Relaxed structures from a DFT study of Na on Si's site in GeSi (F-43m)

They can include metastable forms and reference structures, such as a clean host or a free molecule. Learned potentials proposed many of the starting structures, and made any amorphous part.

A periodic cell (Ge64NaSi63, charge +1), relaxed in r2SCAN:
128
Lattice="-11.0936 0 11.0936 0 11.0936 11.0936 -11.0936 11.0936 0" pbc="T T T"
Ge -5.554 5.555 -0.002
Ge -8.323 5.564 2.772
Ge -2.816 5.598 2.791
Ge -11.09 8.338 2.781
Ge -0.369 3.086 3.131
Si -9.679 9.736 4.133
Si -4.176 4.17 4.159
Si -6.939 6.955 4.156
Si -12.535 12.415 4.223
Ge -11.097 5.555 5.541
Ge -5.551 5.569 5.543
Ge -13.865 8.327 5.546
Ge -8.32 8.346 5.54
Ge -2.803 2.803 5.579
Ge -0.019 5.591 5.588
Ge -11.059 11.079 5.57
Ge -8.297 13.843 5.558
Si -6.936 4.171 6.918
Si -9.717 6.964 6.908
Si -4.161 6.95 6.934
Si -12.476 9.706 6.939
Si -6.931 9.728 6.928
Si -15.254 12.459 6.934
Si -9.705 12.493 6.95
Si -12.481 15.264 6.956
Ge -5.516 2.803 8.291
Ge -13.867 5.557 8.322
Ge -8.305 5.599 8.278
Ge -2.768 5.578 8.328
Ge -16.642 8.327 8.323
Ge -11.087 8.324 8.328
Ge -5.54 8.346 8.318
Ge -13.862 11.09 8.327
Ge -8.313 11.101 8.328
Ge -11.09 13.877 8.334
Si -9.733 4.2 9.648
Si -12.477 6.938 9.71
Si -6.928 6.953 9.703
Si -15.251 9.708 9.713
Si -9.706 9.72 9.708
Si -4.148 9.731 9.709
Si -17.965 12.415 9.652
Si -12.481 12.489 9.709
Si -6.933 12.497 9.712
Si -15.234 15.263 9.708
Si -9.706 15.271 9.716
Si -12.469 18.052 9.72
Ge -7.968 3.085 10.723
Ge -11.078 5.565 11.11
Ge -5.51 5.588 11.075
Ge -19.409 8.339 11.097
Ge -13.86 8.325 11.099
Ge -8.315 8.336 11.09
Ge -2.757 8.353 11.097
Ge -22.145 11.144 11.134
Ge -16.62 11.08 11.129
Ge -11.094 11.1 11.095
Ge -5.551 11.099 11.092
Ge -13.855 13.877 11.1
Ge -8.323 13.875 11.098
Ge -2.787 13.853 11.075
Ge -11.086 16.658 11.102
Si -12.537 4.198 12.455
Si -15.279 6.965 12.469
Si -9.707 6.964 12.482
Si -18.057 9.737 12.507
Si -12.481 9.72 12.483
Si -6.933 9.718 12.482
Si -15.239 12.493 12.484
Si -9.707 12.488 12.481
Si -4.173 12.493 12.481
Na -20.764 13.175 12.518
Si -17.981 15.276 12.506
Si -12.472 15.27 12.482
Si -6.94 15.27 12.481
Si -15.228 18.057 12.49
Si -9.705 18.053 12.483
Si -12.442 20.838 12.473
Ge -19.462 11.131 13.823
Ge -2.793 11.084 13.844
Ge -8.337 5.56 13.853
Ge -16.65 8.346 13.868
Ge -11.099 8.336 13.874
Ge -5.551 8.322 13.863
Ge -13.861 11.101 13.876
Ge -8.322 11.099 13.866
Ge -16.632 13.843 13.89
Ge -11.09 13.875 13.866
Ge -5.558 13.876 13.864
Ge -13.862 16.647 13.869
Si -18.049 12.43 15.233
Si -9.707 15.271 15.248
Si -12.486 6.954 15.262
Si -15.262 9.729 15.257
Si -9.706 9.717 15.256
Si -12.477 12.498 15.255
Si -6.937 12.488 15.251
Si -20.778 15.28 15.308
Si -15.256 15.267 15.253
Si -18.031 18.031 15.251
Si -12.48 18.043 15.251
Si -15.258 20.8 15.252
Ge -13.872 8.347 16.648
Ge -8.324 8.323 16.638
Ge -11.097 11.1 16.637
Ge -5.554 11.092 16.633
Ge -13.868 13.878 16.64
Ge -8.324 13.876 16.63
Ge -16.642 16.65 16.64
Ge -16.632 11.12 16.652
Si -12.48 9.731 18.039
Si -15.253 12.5 18.03
Si -9.708 12.493 18.016
Si -18.028 15.268 18.027
Si -12.483 15.269 18.026
Si -15.255 18.04 18.027
Si -18.028 20.801 18.024
Si -20.792 18.058 18.054
Ge -11.092 8.353 19.429
Ge -13.872 11.125 19.409
Ge -8.344 11.084 19.395
Ge -16.642 13.879 19.415
Ge -11.114 13.853 19.401
Ge -19.413 16.648 19.42
Si -12.459 12.45 20.823
Si -15.256 15.27 20.8
Si -18.03 18.044 20.802
Si -20.811 20.836 20.838

A periodic cell (Ge27NaSi26, charge +1), relaxed in r2SCAN:
54
Lattice="-8.3202 0 8.3202 0 8.3202 8.3202 -8.3202 8.3202 0" pbc="T T T"
Ge -5.636 8.221 2.689
Ge -2.805 5.576 2.796
Ge -0.402 3.081 3.109
Si -4.187 4.149 4.134
Si -6.96 6.898 4.128
Si -9.764 9.62 4.203
Ge -5.527 5.575 5.514
Ge -5.549 11.014 5.525
Ge -2.768 2.83 5.551
Ge -8.309 8.276 5.559
Ge -8.316 13.941 5.628
Si -6.982 4.181 6.862
Si -9.727 6.894 6.914
Si -4.143 6.933 6.931
Si -12.435 9.62 6.876
Si -6.943 9.678 6.935
Si -9.675 12.487 6.963
Ge -5.213 3.081 7.914
Ge -8.318 5.544 8.322
Ge -11.082 8.277 8.334
Ge -5.547 8.295 8.315
Ge -2.773 11.028 8.3
Ge -8.314 11.06 8.327
Ge -5.537 13.805 8.293
Ge -11.012 13.942 8.32
Ge -16.381 8.453 8.575
Si -9.775 4.179 9.657
Si -12.512 6.9 9.68
Si -6.94 6.925 9.7
Si -9.705 9.678 9.699
Si -4.17 9.689 9.705
Si -12.408 12.503 9.703
Si -6.938 12.462 9.703
Si -9.61 15.311 9.726
Na -14.864 10.591 10.091
Ge -5.574 5.516 11.065
Ge -8.324 8.294 11.094
Ge -2.801 8.278 11.072
Ge -11.116 11.014 11.092
Ge -5.561 11.065 11.079
Ge -8.348 13.805 11.103
Si -12.53 9.581 12.431
Si -9.707 6.933 12.499
Si -6.934 9.689 12.47
Si -9.733 12.42 12.479
Si -12.49 15.202 12.468
Si -15.258 12.503 12.554
Ge -5.565 8.278 13.838
Ge -11.059 8.336 13.902
Ge -8.339 11.029 13.865
Ge -11.108 13.813 13.854
Si -12.482 12.419 15.228
Si -15.234 15.31 15.349
Si -9.598 9.612 15.361

A periodic cell (Ge64NaSi63, charge +1), relaxed in r2SCAN:
128
Lattice="-11.0936 0 11.0936 0 11.0936 11.0936 -11.0936 11.0936 0" pbc="T T T"
Ge -5.553 2.786 2.775
Ge -8.318 5.573 2.775
Ge -2.801 5.591 2.791
Ge -11.089 8.352 2.776
Ge -8.264 11.053 2.832
Ge -0.35 3.088 3.114
Si -4.167 4.171 4.161
Si -6.932 6.955 4.162
Si -9.684 9.718 4.162
Si -12.528 12.431 4.22
Ge -5.547 0.009 5.545
Ge -8.318 2.786 5.54
Ge -11.089 5.56 5.545
Ge -13.862 8.33 5.549
Ge -2.793 2.811 5.586
Ge -5.544 5.57 5.55
Ge -0.001 5.6 5.599
Ge -8.311 8.334 5.56
Ge -11.062 11.092 5.574
Ge -8.297 13.851 5.569
Si -6.933 4.172 6.927
Si -4.15 6.944 6.943
Si -9.715 6.959 6.925
Si -12.476 9.714 6.941
Si -6.925 9.723 6.939
Si -15.244 12.463 6.942
Si -9.697 12.493 6.958
Si -12.464 15.267 6.96
Ge -5.508 2.81 8.299
Ge -13.868 5.551 8.319
Ge -8.303 5.594 8.292
Ge -16.636 8.329 8.325
Ge -11.09 8.328 8.33
Ge -5.533 8.339 8.328
Ge -13.849 11.099 8.338
Ge -8.309 11.099 8.336
Ge -11.078 13.879 8.343
Ge -13.85 16.666 8.338
Si -9.739 4.196 9.654
Si -12.484 6.941 9.704
Si -6.926 6.951 9.715
Si -15.246 9.714 9.711
Si -9.705 9.717 9.714
Si -4.146 9.728 9.716
Si -17.968 12.429 9.657
Si -12.469 12.494 9.719
Si -6.93 12.497 9.718
Si -15.229 15.265 9.723
Si -9.697 15.275 9.722
Si -12.462 18.054 9.725
Ge -7.99 3.078 10.746
Ge -16.64 5.56 11.099
Ge -11.084 5.57 11.103
Ge -5.5 5.596 11.091
Ge -13.857 8.329 11.098
Ge -8.313 8.335 11.098
Ge -19.412 8.352 11.098
Ge -2.751 8.354 11.102
Ge -16.613 11.093 11.124
Ge -11.084 11.104 11.103
Ge -5.545 11.103 11.098
Ge -22.127 11.171 11.147
Ge -13.845 13.879 11.109
Ge -8.314 13.883 11.105
Ge -2.785 13.851 11.073
Ge -11.08 16.662 11.107
Si -12.53 4.192 12.447
Si -15.261 6.961 12.473
Si -9.703 6.954 12.484
Si -18.027 9.721 12.501
Si -12.472 9.718 12.483
Si -6.93 9.721 12.487
Si -15.231 12.493 12.49
Si -9.701 12.497 12.487
Si -4.166 12.498 12.487
Si -17.976 15.28 12.508
Si -12.464 15.275 12.489
Si -6.933 15.277 12.488
Si -15.223 18.065 12.502
Si -9.7 18.06 12.487
Si -12.438 20.849 12.462
Na -20.687 13.029 12.607
Ge -2.784 11.09 13.85
Ge -8.325 5.562 13.862
Ge -16.63 8.336 13.877
Ge -11.089 8.334 13.874
Ge -5.548 8.331 13.873
Ge -13.852 11.099 13.878
Ge -8.318 11.105 13.87
Ge -16.62 13.852 13.891
Ge -11.082 13.883 13.873
Ge -13.853 16.655 13.876
Si -12.471 6.95 15.262
Si -15.249 9.724 15.263
Si -9.7 9.721 15.257
Si -18.011 12.453 15.27
Si -12.469 12.496 15.256
Si -6.932 12.494 15.255
Si -20.773 15.287 15.311
Si -15.243 15.27 15.26
Si -9.698 15.277 15.253
Si -18.02 18.032 15.26
Si -12.469 18.05 15.255
Si -15.252 20.808 15.258
Ge -8.313 8.331 16.639
Ge -11.09 11.102 16.642
Ge -13.861 13.874 16.644
Ge -16.635 16.646 16.646
Ge -13.86 8.338 16.653
Ge -16.609 11.111 16.673
Si -12.473 9.727 18.041
Si -15.236 12.498 18.045
Si -9.701 12.498 18.019
Si -18.021 15.27 18.038
Si -12.477 15.27 18.023
Si -15.251 18.041 18.028
Si -18.02 20.808 18.027
Si -20.777 18.067 18.059
Ge -11.085 8.354 19.433
Ge -13.862 11.115 19.418
Ge -8.337 11.089 19.399
Ge -16.636 13.875 19.42
Ge -11.114 13.853 19.401
Ge -19.404 16.656 19.429
Si -12.456 12.452 20.824
Si -15.257 15.27 20.803
Si -18.025 18.051 20.813
Si -20.819 20.846 20.837

A periodic cell (Ge27NaSi26, charge -2, atomic moments summing to 0.6 μB), relaxed in r2SCAN:
54
Lattice="-8.3202 0 8.3202 0 8.3202 8.3202 -8.3202 8.3202 0" pbc="T T T"
Ge -5.479 2.806 2.771
Ge -8.249 5.58 2.799
Ge -11.026 8.347 2.806
Si -6.793 7.004 4.109
Si -4.084 4.199 4.165
Si -9.614 9.744 4.165
Ge -5.506 5.58 5.528
Ge -8.235 8.311 5.526
Ge -13.761 8.352 5.549
Ge -8.246 2.803 5.553
Ge -11.017 5.548 5.55
Ge -11.013 11.125 5.565
Si -6.813 4.159 6.947
Si -9.625 6.945 6.941
Si -4.089 6.956 6.912
Si -6.87 9.733 6.916
Si -9.636 12.548 6.936
Si -12.42 9.757 6.968
Ge -0.701 7.565 7.545
Ge -11.021 2.801 8.32
Ge -8.243 5.53 8.316
Ge -13.772 5.574 8.323
Ge -11.04 8.318 8.323
Ge -5.485 8.33 8.308
Ge -8.259 11.119 8.31
Ge -13.891 11.022 8.386
Ge -11.088 13.851 8.363
Na -15.946 9.277 9.07
Si -9.633 4.177 9.741
Si -6.861 6.938 9.705
Si -9.652 9.733 9.698
Si -4.093 9.725 9.706
Si -12.488 12.435 9.679
Si -6.873 12.521 9.7
Si -9.694 15.239 9.742
Si -12.456 7.007 9.761
Ge -14.007 8.478 10.877
Ge -11.046 5.591 11.068
Ge -8.255 8.333 11.081
Ge -16.55 11.093 11.068
Ge -11.069 11.092 11.087
Ge -13.794 13.851 11.09
Si -12.536 9.661 12.348
Si -15.196 12.464 12.43
Si -9.652 6.964 12.48
Si -6.862 9.725 12.479
Si -9.646 12.477 12.463
Si -12.411 15.265 12.484
Ge -11.117 8.388 13.774
Ge -13.797 11.087 13.819
Ge -16.529 13.876 13.826
Si -9.712 9.747 15.175
Si -12.426 12.48 15.242
Si -15.139 15.257 15.216

A periodic cell (Ge64NaSi63, charge -2, atomic moments summing to 0.5 μB), relaxed in r2SCAN:
128
Lattice="-11.0936 0 11.0936 0 11.0936 11.0936 -11.0936 11.0936 0" pbc="T T T"
Ge -11.072 8.333 2.804
Ge -13.86 11.111 2.798
Si -9.633 9.744 4.131
Si -12.444 12.51 4.147
Si -4.158 4.166 4.154
Si -6.936 6.942 4.157
Ge -8.324 2.775 5.547
Ge -2.773 2.774 5.546
Ge -5.549 5.551 5.542
Ge -8.341 8.318 5.539
Ge -11.077 11.08 5.521
Si -6.936 4.168 6.934
Si -9.711 6.936 6.923
Si -4.16 6.942 6.933
Si -12.478 9.716 6.921
Si -6.941 9.706 6.918
Si -15.263 12.482 6.932
Si -9.712 12.484 6.917
Si -12.484 15.262 6.932
Ge -11.073 2.798 8.331
Ge -5.555 2.774 8.329
Ge -8.33 5.563 8.305
Ge -11.101 8.318 8.312
Ge -5.544 8.336 8.323
Ge -19.384 11.118 8.332
Ge -13.873 11.091 8.315
Ge -8.325 11.095 8.309
Ge -11.095 13.866 8.313
Ge -13.855 16.66 8.331
Si -9.656 4.166 9.721
Si -12.481 6.933 9.707
Si -6.935 6.937 9.698
Si -15.27 9.72 9.712
Si -9.709 9.708 9.698
Si -4.141 9.718 9.71
Si -12.488 12.486 9.701
Si -6.936 12.48 9.701
Si -15.256 15.264 9.702
Si -9.713 15.262 9.7
Si -12.475 18.07 9.712
Si -18.058 12.528 9.757
Ge -0.739 10.346 10.351
Ge -13.859 2.793 11.106
Ge -11.09 5.539 11.084
Ge -5.586 5.514 11.096
Ge -19.385 8.334 11.116
Ge -13.877 8.321 11.086
Ge -8.325 8.319 11.091
Ge -16.673 11.089 11.106
Ge -11.101 11.09 11.086
Ge -5.547 11.093 11.091
Ge -13.876 13.866 11.092
Ge -8.326 13.868 11.088
Ge -11.102 16.649 11.087
Ge -13.917 19.376 11.144
Ge -19.51 13.829 11.173
Na -21.469 12.011 11.907
Si -12.47 4.174 12.508
Si -15.267 6.941 12.476
Si -9.709 6.93 12.478
Si -12.49 9.709 12.478
Si -6.935 9.709 12.477
Si -15.273 12.485 12.476
Si -9.714 12.482 12.475
Si -4.155 12.483 12.48
Si -18.072 15.219 12.454
Si -12.488 15.261 12.474
Si -6.938 15.257 12.476
Si -15.317 17.982 12.488
Si -9.713 18.041 12.475
Si -12.523 20.761 12.529
Si -18.062 9.752 12.55
Ge -19.561 11.213 13.728
Ge -11.061 2.79 13.841
Ge -16.653 8.325 13.847
Ge -13.882 5.565 13.855
Ge -11.096 8.321 13.861
Ge -13.88 11.097 13.861
Ge -8.323 11.094 13.864
Ge -16.677 13.854 13.865
Ge -11.101 13.869 13.863
Ge -5.548 13.868 13.863
Ge -19.408 16.637 13.864
Ge -13.884 16.634 13.868
Ge -8.326 16.646 13.861
Ge -16.646 19.41 13.871
Si -15.268 9.708 15.247
Si -18.098 12.424 15.18
Si -20.804 15.238 15.231
Si -15.27 15.241 15.24
Si -12.481 18.028 15.244
Si -12.487 6.938 15.252
Si -9.709 9.709 15.252
Si -12.488 12.48 15.251
Si -6.937 12.485 15.251
Si -9.711 15.258 15.25
Si -18.03 18.034 15.252
Si -15.253 20.808 15.252
Ge -11.091 5.524 16.611
Ge -13.864 8.337 16.643
Ge -8.317 8.317 16.636
Ge -16.694 11.105 16.587
Ge -11.094 11.095 16.639
Ge -5.553 11.089 16.636
Ge -19.408 13.849 16.613
Ge -13.884 13.864 16.633
Ge -16.645 16.635 16.635
Ge -11.108 16.635 16.638
Ge -13.868 19.411 16.637
Si -12.475 9.72 18.045
Si -15.317 12.477 17.965
Si -9.706 12.482 18.034
Si -18.038 15.244 18.015
Si -12.483 15.243 18.027
Si -20.792 17.99 17.973
Si -15.258 18.026 18.024
Si -18.031 20.81 18.031
Ge -13.918 11.14 19.361
Ge -16.648 13.864 19.398
Ge -19.413 16.637 19.4
Ge -13.868 16.635 19.411
Ge -22.137 19.386 19.373
Ge -16.644 19.413 19.414
Si -12.526 12.52 20.749
Si -15.255 15.246 20.797
Si -18.036 18.03 20.802
Si -20.747 20.771 20.764
Ge -16.644 16.636 22.175

A periodic cell (Ge27NaSi26, charge -2, atomic moments summing to 0.6 μB), relaxed in r2SCAN:
54
Lattice="-8.3202 0 8.3202 0 8.3202 8.3202 -8.3202 8.3202 0" pbc="T T T"
Ge -5.552 2.791 2.776
Ge -4.78 7.566 3.546
Si -9.705 9.742 4.127
Si -4.172 4.21 4.156
Si -6.977 6.916 4.199
Ge -2.797 2.785 5.533
Ge -8.361 8.332 5.544
Ge -8.328 2.757 5.594
Ge -5.602 5.526 5.592
Si -9.716 6.929 6.931
Si -4.157 6.95 6.918
Si -12.522 9.736 6.941
Si -6.945 9.717 6.931
Si -9.727 12.51 6.922
Si -6.923 4.113 6.997
Ge -11.054 2.757 8.317
Ge -8.328 5.517 8.322
Ge -2.771 5.574 8.339
Ge -11.104 8.331 8.288
Ge -5.546 8.324 8.322
Ge -8.334 11.116 8.315
Ge -13.911 11.054 8.385
Ge -16.464 8.442 8.501
Si -9.682 15.308 9.642
Si -9.65 4.11 9.726
Si -12.449 6.91 9.667
Si -6.941 6.932 9.703
Si -9.717 9.716 9.704
Si -4.155 9.726 9.709
Si -12.498 12.487 9.671
Si -6.941 12.512 9.708
Na -14.602 9.213 10.372
Ge -11.055 5.522 11.043
Ge -16.573 11.049 11.047
Ge -8.324 8.321 11.098
Ge -11.102 11.12 11.091
Ge -13.878 13.852 11.095
Ge -8.358 13.891 11.087
Ge -11.085 16.632 11.08
Si -9.731 6.949 12.487
Si -12.424 9.75 12.543
Si -6.94 9.723 12.491
Si -15.307 12.485 12.467
Si -9.696 12.474 12.491
Si -12.498 15.268 12.471
Ge -8.313 5.574 13.873
Ge -11.028 8.383 13.94
Ge -13.882 11.119 13.859
Ge -11.112 13.861 13.857
Ge -13.893 16.627 13.884
Si -12.479 12.47 15.268
Si -15.332 15.304 15.285
Si -9.599 9.646 15.367
Ge -13.883 13.887 16.608

A periodic cell (Ge64NaSi63, charge -2, atomic moments summing to 0.6 μB), relaxed in r2SCAN:
128
Lattice="-11.0936 0 11.0936 0 11.0936 11.0936 -11.0936 11.0936 0" pbc="T T T"
Ge -5.541 2.77 2.771
Ge -8.317 5.551 2.776
Ge -13.834 11.087 2.756
Ge -7.579 10.353 3.514
Si -12.451 12.523 4.111
Si -4.159 4.164 4.162
Si -6.941 6.968 4.152
Si -9.755 9.671 4.194
Ge -2.768 2.769 5.539
Ge -5.559 5.559 5.535
Ge -13.864 8.318 5.546
Ge -11.119 11.112 5.532
Ge -8.322 2.768 5.551
Ge -11.097 5.54 5.559
Ge -8.373 8.284 5.585
Ge -16.634 11.087 5.551
Si -6.933 4.163 6.935
Si -4.164 6.94 6.929
Si -12.476 9.714 6.928
Si -6.941 9.718 6.907
Si -15.248 12.478 6.937
Si -9.708 12.482 6.924
Si -12.479 15.258 6.929
Si -9.715 6.889 6.986
Ge -13.861 5.54 8.326
Ge -2.776 5.545 8.319
Ge -16.64 8.317 8.323
Ge -11.097 8.313 8.323
Ge -5.554 8.336 8.311
Ge -19.431 11.081 8.348
Ge -13.86 11.084 8.325
Ge -8.319 11.092 8.316
Ge -16.647 13.861 8.325
Ge -11.091 13.866 8.317
Ge -11.097 2.753 8.352
Ge -8.324 5.517 8.352
Si -9.695 4.135 9.738
Si -12.476 6.938 9.711
Si -6.929 6.936 9.705
Si -15.256 9.713 9.709
Si -9.705 9.707 9.705
Si -4.149 9.704 9.71
Si -18.072 12.512 9.731
Si -12.479 12.484 9.708
Si -6.928 12.478 9.705
Si -15.259 15.256 9.709
Si -9.705 15.255 9.708
Si -12.482 18.029 9.705
Ge -13.832 2.755 11.093
Ge -16.626 5.539 11.09
Ge -11.095 5.541 11.095
Ge -13.863 8.313 11.09
Ge -8.319 8.319 11.096
Ge -16.651 11.108 11.071
Ge -11.093 11.091 11.094
Ge -5.537 11.094 11.096
Ge -13.87 13.865 11.096
Ge -8.315 13.865 11.094
Ge -11.091 16.643 11.096
Ge -16.628 16.655 11.102
Ge -13.861 19.411 11.109
Ge -22.049 11.197 11.223
Ge -19.463 13.866 11.151
Si -17.991 9.667 12.432
Si -18.039 15.267 12.449
Si -12.453 20.836 12.405
Si -12.442 4.129 12.5
Si -15.197 6.887 12.471
Si -9.705 6.93 12.482
Si -12.481 9.707 12.482
Si -6.926 9.707 12.48
Si -15.262 12.481 12.481
Si -9.703 12.479 12.483
Si -4.143 12.482 12.482
Si -12.478 15.254 12.482
Si -6.929 15.258 12.482
Si -15.244 18.028 12.485
Si -9.705 18.038 12.481
Na -20.188 11.987 13.077
Ge -16.599 8.28 13.814
Ge -22.106 13.85 13.802
Ge -11.125 19.426 13.842
Ge -13.832 5.514 13.862
Ge -11.091 8.318 13.868
Ge -13.869 11.091 13.869
Ge -8.315 11.09 13.872
Ge -16.648 13.891 13.854
Ge -11.091 13.864 13.871
Ge -19.411 16.637 13.874
Ge -13.863 16.633 13.88
Ge -16.63 19.414 13.873
Si -15.281 9.718 15.245
Si -20.842 15.267 15.241
Si -15.237 20.812 15.246
Si -12.483 6.936 15.259
Si -9.706 9.707 15.26
Si -17.983 12.525 15.3
Si -12.481 12.479 15.259
Si -6.928 12.483 15.258
Si -15.251 15.245 15.258
Si -9.704 15.258 15.258
Si -18.024 18.029 15.255
Si -12.472 18.029 15.251
Ge -13.876 8.336 16.633
Ge -11.091 11.093 16.649
Ge -19.432 13.894 16.631
Ge -16.638 16.635 16.642
Ge -19.407 19.413 16.649
Ge -16.594 11.143 16.688
Ge -13.859 13.863 16.659
Ge -22.179 16.656 16.653
Si -12.477 9.704 18.038
Si -9.705 12.481 18.043
Si -18.022 15.243 18.028
Si -12.467 15.242 18.042
Si -20.796 18.027 18.035
Si -15.249 18.024 18.03
Si -18.032 20.81 18.041
Si -15.192 12.475 18.088
Ge -16.621 13.863 19.422
Ge -19.4 16.633 19.416
Ge -22.172 19.406 19.416
Ge -13.816 11.102 19.464
Si -15.237 15.24 20.814
Si -18.029 18.027 20.807
Si -20.877 20.83 20.822
Si -12.411 12.418 20.87
Ge -19.437 19.425 22.154

A periodic cell (Ge27NaSi26, charge -2, atomic moments summing to 0.5 μB), relaxed in r2SCAN:
54
Lattice="-8.3202 0 8.3202 0 8.3202 8.3202 -8.3202 8.3202 0" pbc="T T T"
Ge -5.773 8.28 2.552
Ge -0.157 2.75 2.719
Si -4.21 4.189 4.13
Si -6.968 6.921 4.101
Si -9.79 9.721 4.142
Ge -2.813 2.812 5.533
Ge -5.595 5.592 5.509
Ge -8.379 8.3 5.49
Ge -5.606 11.049 5.457
Si -6.973 4.185 6.859
Si -9.764 6.915 6.89
Si -4.172 6.963 6.898
Si -12.506 9.698 6.874
Si -6.995 9.701 6.883
Si -9.733 12.534 6.921
Ge -5.535 2.83 8.14
Ge -8.378 5.522 8.289
Ge -2.704 5.681 8.317
Ge -11.161 8.284 8.293
Ge -5.591 8.327 8.286
Ge -8.367 11.093 8.29
Ge -16.237 8.674 8.752
Si -12.446 12.554 9.58
Si -9.793 4.174 9.697
Si -12.557 6.906 9.697
Si -6.989 6.934 9.665
Si -9.767 9.697 9.665
Si -4.192 9.715 9.683
Si -6.981 12.499 9.677
Si -9.604 15.399 9.677
Na -14.203 10.877 10.735
Ge -5.61 5.53 11.054
Ge -11.141 5.583 11.065
Ge -8.368 8.322 11.07
Ge -2.815 8.297 11.068
Ge -11.184 11.044 11.063
Ge -5.594 11.098 11.062
Ge -8.4 13.846 11.082
Si -12.561 9.502 12.42
Si -12.535 15.23 12.446
Si -9.758 6.957 12.488
Si -6.971 9.713 12.466
Si -9.767 12.416 12.453
Si -15.426 12.52 12.491
Ge -5.598 8.29 13.848
Ge -11.153 13.817 13.829
Ge -8.329 5.658 13.933
Ge -11.062 8.39 13.913
Ge -8.383 11.049 13.881
Si -12.536 12.412 15.204
Si -9.579 9.585 15.406
Si -15.318 15.386 15.37
Ge -11.101 11.057 16.591
Ge -13.9 13.845 16.574

A periodic cell (Ge27NaSi26, atomic moments summing to 0.5 μB), relaxed in r2SCAN:
54
Lattice="-8.3202 0 8.3202 0 8.3202 8.3202 -8.3202 8.3202 0" pbc="T T T"
Ge -0.415 3.036 3.162
Si -4.196 4.197 4.137
Si -6.941 7.007 4.077
Si -9.794 9.609 4.24
Ge -5.569 5.641 5.479
Ge -5.55 11.04 5.534
Ge -2.796 2.855 5.567
Ge -8.317 8.283 5.581
Si -6.944 4.197 6.843
Si -9.71 6.879 6.947
Si -4.152 6.957 6.913
Si -12.428 9.587 6.883
Si -6.952 9.706 6.946
Si -9.688 12.52 6.967
Ge -5.101 3.114 7.85
Ge -8.307 5.505 8.347
Ge -2.703 5.658 8.331
Ge -5.554 8.307 8.318
Ge -2.772 11.042 8.307
Ge -8.319 11.099 8.334
Ge -11.069 8.275 8.354
Ge -16.401 8.511 8.563
Si -9.798 4.183 9.707
Si -6.943 6.93 9.708
Si -12.571 6.991 9.716
Si -9.702 9.706 9.706
Si -4.181 9.707 9.713
Si -12.39 12.518 9.697
Si -6.943 12.507 9.71
Si -9.618 15.348 9.712
Na -15.123 10.821 9.765
Ge -14.1 8.459 10.869
Ge -5.585 5.497 11.067
Ge -11.161 5.628 11.089
Ge -8.331 8.307 11.102
Ge -2.818 8.284 11.083
Ge -11.114 11.043 11.105
Ge -5.566 11.099 11.085
Ge -8.347 13.861 11.113
Si -12.572 9.61 12.397
Si -9.734 6.953 12.499
Si -6.935 9.708 12.472
Si -9.72 12.447 12.485
Si -12.505 15.193 12.47
Si -15.278 12.502 12.566
Ge -5.578 8.278 13.838
Ge -8.324 5.638 13.936
Ge -11.102 8.381 13.867
Ge -8.34 11.044 13.879
Ge -11.108 13.823 13.871
Si -9.63 9.612 15.338
Si -12.491 12.44 15.251
Si -15.269 15.331 15.348
Ge -13.861 13.856 16.623
